In3N2Sb (P31m)

In3N2Sb was derived from Ga3As2Sb (P31m; itself made from GaAs by substitution) by replacing Ga by In, then replacing As by N.

Method
We optimised the atoms and lattice with plane-wave r2SCAN in VASP, keeping the symmetry. For comparison we relaxed it with PBEsol (VASP) and the machine-learned potential PET-OMAD-S.

Computing times, on virtual CPUs of a shared Intel Xeon server
Method | k-points | One run
r2SCAN (VASP) | 5×5×5 | 5 min on 2 CPUs
PBEsol (VASP) | 5×5×5 | 3.8 min on 1 CPU
r2SCAN-L (VASP) | 5×5×5 | 8 min on 2 CPUs
HSE06 (VASP) | 3×3×3 | 9.4 min on 16 CPUs
PET-OMAD-S | n/a | under 1 s on 1 CPU
One run is the wall time to compute the 12-atom cell from scratch, at fixed geometry with those k-points, plus any analysis of its bands, orbitals and charges, which differs between methods.

The density of states is a broadened average over interpolated bands, and can be 20% or more from the value at the Fermi level itself.

Structure
The crystal is trigonal (P31m). Its primitive cell in fractional coordinates:
a, b, c = 6.75, 6.75, 6.38 Å; α, β, γ = 90°, 90°, 120°
In 0 0 0.0256
In 0 0.7221 0.5396
In 0.3333 0.6667 0.9288
In 0.2779 0.2779 0.5396
In 0.6667 0.3333 0.9288
In 0.7221 0 0.5396
N 0 0 0.3777
N 0 0.6861 0.8791
N 0.3139 0.3139 0.8791
N 0.6861 0 0.8791
Sb 0.3333 0.6667 0.3635
Sb 0.6667 0.3333 0.3635

Properties
Method | Formation energy (eV/atom) | Volume per atom (Å³) | Bulk modulus (GPa) | Density of states within 0.4 eV of E_F (states/eV per atom)
r2SCAN | 0.155 | 20.98 | n/a | 0.20
PBEsol | 0.242 | 20.67 | n/a | 0.22
PET-OMAD-S | 0.234 | 20.63 | 81 | n/a

It has no band gap in r2SCAN, and the states at the Fermi level are mainly Sb p and N p.

Stability
At 0 K, PET-OMAD-S finds no imaginary vibration at the zone centre. In r2SCAN it is unstable against its elements.